Relaxed structures: In2Ga2SiO8

In In2Ga2SiO8, every In atom was replaced by Al or Sc. Each began in the structure of In2Ga2SiO8, and the atoms and the lattice relaxed within its symmetry.

Sc2Ga2SiO8 (C2/m), unstable to distortion according to a learned potential, relaxed in PBEsol (VASP):
{"group": "C2/m", "cell": {"a": 12.73, "b": 3.04, "c": 9.544, "beta": 125.67}, "sites": [["Ga", "4i", 0.0318, 0.5, 0.7221], ["O", "4i", 0.0493, 0.5, 0.9274], ["O", "4i", 0.1042, 0, 0.7028], ["O", "4i", 0.1444, 0.5, 0.4598], ["O", "4i", 0.149, 0, 0.1942], ["Sc", "4i", 0.2403, 0, 0.6475], ["Si", "2a", 0, 0, 0]]}
